Relaxed structures: LiTi3O6

One point defect at a time was put into LiTi3O6: Li vacancy; Ti vacancy (site 1 of 3); Li-on-Ti antisite (site 3 of 3). The perfect cell has 40 atoms. Its lattice was held, and the atoms relaxed.

A neutral Li vacancy in LiTi3O6 (R3), 40-atom cell, spin-polarized, relaxed in r2SCAN:
{"group": "R3", "cell": {"a": 10.092, "c": 13.667}, "sites": [["Li", "9b", 0.0013, 0.5015, 0.9979], ["O", "9b", 0.0028, 0.1654, 0.1195], ["O", "9b", 0.003, 0.6606, 0.1157], ["O", "9b", 0.0043, 0.1734, 0.4496], ["O", "9b", 0.0073, 0.809, 0.9455], ["O", "9b", 0.0082, 0.3166, 0.9463], ["O", "9b", 0.0156, 0.8606, 0.6113], ["O", "9b", 0.1706, 0.4955, 0.4498], ["O", "9b", 0.174, 0.149, 0.2782], ["Ti", "3a", 0, 0, 0.2128], ["Ti", "3a", 0, 0, 0.5056], ["Ti", "3a", 0, 0, 0.7154], ["Ti", "9b", 0.0004, 0.5021, 0.5118], ["Ti", "9b", 0.0004, 0.5002, 0.2158], ["Ti", "9b", 0.0079, 0.5038, 0.7119]]}

A neutral Li vacancy in LiTi3O6 (R3), 40-atom cell, spin-polarized, relaxed in PBEsol:
{"group": "R3", "cell": {"a": 10.052, "c": 13.647}, "sites": [["Li", "9b", 0.0023, 0.5019, 0.9982], ["O", "9b", 0.0025, 0.1646, 0.1196], ["O", "9b", 0.0036, 0.1742, 0.4494], ["O", "9b", 0.0037, 0.6601, 0.1154], ["O", "9b", 0.0089, 0.8089, 0.9457], ["O", "9b", 0.0097, 0.3165, 0.9464], ["O", "9b", 0.0156, 0.8604, 0.6115], ["O", "9b", 0.17, 0.4945, 0.4499], ["O", "9b", 0.175, 0.1487, 0.2784], ["Ti", "3a", 0, 0, 0.2139], ["Ti", "3a", 0, 0, 0.5066], ["Ti", "3a", 0, 0, 0.7135], ["Ti", "9b", 0.0002, 0.4995, 0.215], ["Ti", "9b", 0.0015, 0.5031, 0.5108], ["Ti", "9b", 0.0085, 0.5038, 0.713]]}

A neutral Ti vacancy (site 1 of 3) in LiTi3O6 (R3), 40-atom cell, spin-polarized, relaxed in r2SCAN:
{"group": "R3", "cell": {"a": 10.092, "c": 13.667}, "sites": [["Li", "3a", 0, 0, 0.0195], ["Li", "9b", 0.1677, 0.3364, 0.3253], ["O", "9b", 0.0015, 0.6591, 0.1186], ["O", "9b", 0.003, 0.8177, 0.9486], ["O", "9b", 0.0033, 0.1702, 0.45], ["O", "9b", 0.0088, 0.1744, 0.1046], ["O", "9b", 0.0092, 0.3597, 0.6069], ["O", "9b", 0.024, 0.8652, 0.6122], ["O", "9b", 0.1679, 0.6945, 0.9469], ["O", "9b", 0.1685, 0.0043, 0.7852], ["Ti", "3a", 0, 0, 0.5128], ["Ti", "3a", 0, 0, 0.7246], ["Ti", "9b", 0.1654, 0.819, 0.0474], ["Ti", "9b", 0.1726, 0.8271, 0.5512], ["Ti", "9b", 0.1805, 0.3662, 0.8437]]}

A neutral Ti vacancy (site 1 of 3) in LiTi3O6 (R3), 40-atom cell, spin-polarized, relaxed in PBEsol:
{"group": "R3", "cell": {"a": 10.052, "c": 13.647}, "sites": [["Li", "3a", 0, 0, 0.0186], ["Li", "9b", 0.168, 0.3366, 0.3262], ["O", "9b", 0.0014, 0.6584, 0.1184], ["O", "9b", 0.0037, 0.8176, 0.9486], ["O", "9b", 0.004, 0.1708, 0.4501], ["O", "9b", 0.0088, 0.1745, 0.1044], ["O", "9b", 0.0093, 0.3598, 0.6071], ["O", "9b", 0.0246, 0.8656, 0.6127], ["O", "9b", 0.1683, 0.004, 0.7854], ["O", "9b", 0.1686, 0.6941, 0.9467], ["Ti", "3a", 0, 0, 0.513], ["Ti", "3a", 0, 0, 0.7241], ["Ti", "9b", 0.1655, 0.8191, 0.047], ["Ti", "9b", 0.1725, 0.3453, 0.5508], ["Ti", "9b", 0.1808, 0.3659, 0.8437]]}

A neutral Li-on-Ti antisite (site 3 of 3) in LiTi3O6 (R3), 40-atom cell, spin-polarized, relaxed in r2SCAN:
{"group": "R3", "cell": {"a": 10.092, "c": 13.667}, "sites": [["Li", "3a", 0, 0, 0.7271], ["Li", "3a", 0, 0, 0.9994], ["Li", "9b", 0.174, 0.348, 0.3339], ["O", "9b", 0.0005, 0.66, 0.1134], ["O", "9b", 0.0055, 0.1624, 0.1165], ["O", "9b", 0.0112, 0.8187, 0.9429], ["O", "9b", 0.0127, 0.3178, 0.9463], ["O", "9b", 0.0188, 0.8565, 0.6057], ["O", "9b", 0.1551, 0.4788, 0.4506], ["O", "9b", 0.163, 0.4958, 0.1167], ["O", "9b", 0.1766, 0.1509, 0.2786], ["Ti", "3a", 0, 0, 0.2187], ["Ti", "3a", 0, 0, 0.5258], ["Ti", "9b", 0.0035, 0.4984, 0.5052], ["Ti", "9b", 0.168, 0.3384, 0.5483], ["Ti", "9b", 0.1693, 0.3398, 0.0494]]}

A neutral Li-on-Ti antisite (site 3 of 3) in LiTi3O6 (R3), 40-atom cell, spin-polarized, relaxed in PBEsol:
{"group": "R3", "cell": {"a": 10.052, "c": 13.647}, "sites": [["Li", "3a", 0, 0, 0.7262], ["Li", "3a", 0, 0, 0.9995], ["Li", "9b", 0.1732, 0.8265, 0.3339], ["O", "9b", 0.0002, 0.1708, 0.4499], ["O", "9b", 0.0008, 0.6603, 0.1135], ["O", "9b", 0.0057, 0.1622, 0.1166], ["O", "9b", 0.0115, 0.8186, 0.9431], ["O", "9b", 0.0126, 0.3175, 0.9465], ["O", "9b", 0.0183, 0.8562, 0.6058], ["O", "9b", 0.1552, 0.4787, 0.4505], ["O", "9b", 0.1767, 0.1506, 0.2789], ["Ti", "3a", 0, 0, 0.2181], ["Ti", "3a", 0, 0, 0.5255], ["Ti", "9b", 0.0037, 0.4987, 0.5057], ["Ti", "9b", 0.1679, 0.338, 0.5479], ["Ti", "9b", 0.1689, 0.3395, 0.0491]]}
